Relaxed structures: Cs4CdZnPb2

In Cs4CdZnPb2, one Cd atom in 4 was replaced by Ag or Au. All runs used one cell of 32 atoms, in which the atoms and the lattice relaxed.

Cs4CdZnPb2 (C2/m), relaxed in r2SCAN+rVV10 (our DFT code):
{"group": "C2/m", "cell": {"a": 8.534, "b": 11.958, "c": 7.008, "beta": 90.74}, "sites": [["Cd", "2a", 0, 0, 0], ["Cs", "8j", 0.1535, 0.3329, 0.7501], ["Pb", "4i", 0.2449, 0, 0.7364], ["Zn", "2c", 0, 0, 0.5]]}

Cs4CdZnPb2 (C2/m), relaxed in HSE06 (VASP):
{"group": "C2/m", "cell": {"a": 8.737, "b": 12.172, "c": 7.171, "beta": 90.56}, "sites": [["Cd", "2a", 0, 0, 0], ["Cs", "8j", 0.1535, 0.3329, 0.7495], ["Pb", "4i", 0.2411, 0, 0.7368], ["Zn", "2c", 0, 0, 0.5]]}

Ag substituting for Cd in Cs4CdZnPb2 (C2/m), 1 in 4, spin-polarized, relaxed in r2SCAN (our DFT code):
{"group": "C2/m", "cell": {"a": 14.387, "b": 24.115, "c": 11.1, "beta": 129.45}, "sites": [["Ag", "2a", 0, 0, 0], ["Cd", "2b", 0, 0.5, 0], ["Cd", "4f", 0.25, 0.25, 0.5], ["Cs", "8j", 0.0428, 0.0812, 0.3328], ["Cs", "8j", 0.0498, 0.4171, 0.3482], ["Cs", "8j", 0.2033, 0.1651, 0.154], ["Cs", "8j", 0.2039, 0.3328, 0.1586], ["Pb", "4i", 0.2484, 0, 0.7556], ["Pb", "4i", 0.2492, 0, 0.2343], ["Pb", "8j", 0.0019, 0.2495, 0.7414], ["Zn", "4h", 0, 0.2496, 0.5], ["Zn", "4i", 0.2457, 0.5, 0.9999]]}

Ag substituting for Cd in Cs4CdZnPb2 (C2/m), 1 in 4, spin-polarized, relaxed in PBEsol (our DFT code):
{"group": "C2/m", "cell": {"a": 14.073, "b": 23.663, "c": 10.937, "beta": 129.31}, "sites": [["Ag", "2a", 0, 0, 0], ["Cd", "2b", 0, 0.5, 0], ["Cd", "4f", 0.25, 0.25, 0.5], ["Cs", "8j", 0.0435, 0.0818, 0.3341], ["Cs", "8j", 0.0497, 0.4166, 0.3478], ["Cs", "8j", 0.2026, 0.1644, 0.1534], ["Cs", "8j", 0.2034, 0.3335, 0.158], ["Pb", "4i", 0.2452, 0, 0.7506], ["Pb", "4i", 0.2481, 0.5, 0.7595], ["Pb", "8j", 0.0049, 0.2495, 0.747], ["Zn", "4h", 0, 0.2492, 0.5], ["Zn", "4i", 0.2468, 0.5, 0.9996]]}

Ag substituting for Cd in Cs4CdZnPb2 (C2/m), 1 in 4, spin-polarized, relaxed in r2SCAN+rVV10 (our DFT code):
{"group": "C2/m", "cell": {"a": 14.065, "b": 23.776, "c": 10.938, "beta": 129.0}, "sites": [["Ag", "2a", 0, 0, 0], ["Cd", "2b", 0, 0.5, 0], ["Cd", "4f", 0.25, 0.25, 0.5], ["Cs", "8j", 0.0428, 0.0815, 0.3329], ["Cs", "8j", 0.0528, 0.4165, 0.3531], ["Cs", "8j", 0.202, 0.3334, 0.1558], ["Cs", "8j", 0.2022, 0.1648, 0.1522], ["Pb", "4i", 0.2469, 0, 0.7488], ["Pb", "4i", 0.2483, 0.5, 0.7647], ["Pb", "8j", 0.0039, 0.2494, 0.7453], ["Zn", "4h", 0, 0.2489, 0.5], ["Zn", "4i", 0.2441, 0.5, 0.0021]]}

Ag substituting for Cd in Cs4CdZnPb2 (C2/m), 1 in 4, spin-polarized, relaxed in HSE06 (VASP):
{"group": "C2/m", "cell": {"a": 14.387, "b": 24.231, "c": 11.213, "beta": 129.02}, "sites": [["Ag", "2a", 0, 0, 0], ["Cd", "2b", 0, 0.5, 0], ["Cd", "4f", 0.25, 0.25, 0.5], ["Cs", "8j", 0.0437, 0.0818, 0.3362], ["Cs", "8j", 0.0508, 0.4169, 0.3501], ["Cs", "8j", 0.202, 0.165, 0.1514], ["Cs", "8j", 0.2025, 0.3332, 0.1564], ["Pb", "4i", 0.2489, 0, 0.2339], ["Pb", "4i", 0.249, 0, 0.7555], ["Pb", "8j", 0.0016, 0.2496, 0.7413], ["Zn", "4h", 0, 0.2492, 0.5], ["Zn", "4i", 0.2464, 0.5, 0.0011]]}

Au substituting for Cd in Cs4CdZnPb2 (C2/m), 1 in 4, spin-polarized, relaxed in r2SCAN (our DFT code):
{"group": "C2/m", "cell": {"a": 14.438, "b": 24.13, "c": 11.088, "beta": 129.77}, "sites": [["Au", "2a", 0, 0, 0], ["Cd", "2b", 0, 0.5, 0], ["Cd", "4f", 0.25, 0.25, 0.5], ["Cs", "8j", 0.0379, 0.0802, 0.3204], ["Cs", "8j", 0.0512, 0.4167, 0.3514], ["Cs", "8j", 0.2034, 0.166, 0.1543], ["Cs", "8j", 0.2049, 0.3337, 0.1612], ["Pb", "4i", 0.2482, 0, 0.2228], ["Pb", "4i", 0.2492, 0, 0.7453], ["Pb", "8j", 0.0023, 0.2496, 0.7418], ["Zn", "4h", 0, 0.2493, 0.5], ["Zn", "4i", 0.2386, 0.5, 0.0062]]}

Au substituting for Cd in Cs4CdZnPb2 (C2/m), 1 in 4, spin-polarized, relaxed in PBEsol (our DFT code):
{"group": "C2/m", "cell": {"a": 14.125, "b": 23.66, "c": 10.92, "beta": 129.56}, "sites": [["Au", "2a", 0, 0, 0], ["Cd", "2b", 0, 0.5, 0], ["Cd", "4f", 0.25, 0.25, 0.5], ["Cs", "8j", 0.0377, 0.0806, 0.3205], ["Cs", "8j", 0.0519, 0.4162, 0.3528], ["Cs", "8j", 0.2033, 0.1655, 0.1541], ["Cs", "8j", 0.2041, 0.3345, 0.1603], ["Pb", "4i", 0.2467, 0, 0.7394], ["Pb", "4i", 0.2488, 0.5, 0.7719], ["Pb", "8j", 0.0051, 0.2494, 0.7473], ["Zn", "4h", 0, 0.2492, 0.5], ["Zn", "4i", 0.2374, 0.5, 0.0053]]}

Au substituting for Cd in Cs4CdZnPb2 (C2/m), 1 in 4, spin-polarized, relaxed in r2SCAN+rVV10 (our DFT code):
{"group": "C2/m", "cell": {"a": 14.112, "b": 23.776, "c": 10.924, "beta": 129.32}, "sites": [["Au", "2a", 0, 0, 0], ["Cd", "2b", 0, 0.5, 0], ["Cd", "4f", 0.25, 0.25, 0.5], ["Cs", "8j", 0.0386, 0.0806, 0.322], ["Cs", "8j", 0.0535, 0.4161, 0.3552], ["Cs", "8j", 0.2019, 0.1652, 0.1522], ["Cs", "8j", 0.203, 0.3339, 0.1582], ["Pb", "4i", 0.2473, 0, 0.7407], ["Pb", "4i", 0.2491, 0.5, 0.773], ["Pb", "8j", 0.0043, 0.2495, 0.7459], ["Zn", "4h", 0, 0.2491, 0.5], ["Zn", "4i", 0.2375, 0.5, 0.0061]]}

Au substituting for Cd in Cs4CdZnPb2 (C2/m), 1 in 4, spin-polarized, relaxed in HSE06 (VASP):
{"group": "C2/m", "cell": {"a": 14.451, "b": 24.247, "c": 11.195, "beta": 129.41}, "sites": [["Au", "2a", 0, 0, 0], ["Cd", "2b", 0, 0.5, 0], ["Cd", "4f", 0.25, 0.25, 0.5], ["Cs", "8j", 0.0394, 0.0808, 0.3253], ["Cs", "8j", 0.0514, 0.4166, 0.3517], ["Cs", "8j", 0.2019, 0.1658, 0.1514], ["Cs", "8j", 0.2037, 0.3339, 0.1595], ["Pb", "4i", 0.2465, 0, 0.2237], ["Pb", "4i", 0.2497, 0, 0.747], ["Pb", "8j", 0.0021, 0.2498, 0.7419], ["Zn", "4h", 0, 0.2493, 0.5], ["Zn", "4i", 0.2411, 0.5, 0.0067]]}
